Relaxed structures: CoSi

In CoSi, every Si atom was replaced by Al, Fe or Ge. Each began in the structure of CoSi, and the atoms and the lattice relaxed within its symmetry.

CoFe (Pm-3m), spin-polarized, relaxed in LDA (CP2K):
{"group": "Pm-3m", "cell": {"a": 2.777}, "sites": [["Co", "1a", 0, 0, 0], ["Fe", "1b", 0.5, 0.5, 0.5]]}

CoGe (Pm-3m), spin-polarized, relaxed in PBEsol (VASP):
{"group": "Pm-3m", "cell": {"a": 2.884}, "sites": [["Co", "1a", 0, 0, 0], ["Ge", "1b", 0.5, 0.5, 0.5]]}

CoGe (Pm-3m), spin-polarized, relaxed in LDA (Quantum ESPRESSO):
{"group": "Pm-3m", "cell": {"a": 2.851}, "sites": [["Co", "1a", 0, 0, 0], ["Ge", "1b", 0.5, 0.5, 0.5]]}

CoGe (Pm-3m), spin-polarized, relaxed in r2SCAN (GPAW):
{"group": "Pm-3m", "cell": {"a": 2.897}, "sites": [["Co", "1a", 0, 0, 0], ["Ge", "1b", 0.5, 0.5, 0.5]]}

CoAl (Pm-3m), held on the lattice of CoSi, spin-polarized, relaxed in PBEsol (VASP):
{"group": "Pm-3m", "cell": {"a": 2.752}, "sites": [["Al", "1b", 0.5, 0.5, 0.5], ["Co", "1a", 0, 0, 0]]}

CoAl (Pm-3m), held on the lattice of CoSi, spin-polarized, relaxed in LDA (CP2K):
{"group": "Pm-3m", "cell": {"a": 2.729}, "sites": [["Al", "1b", 0.5, 0.5, 0.5], ["Co", "1a", 0, 0, 0]]}
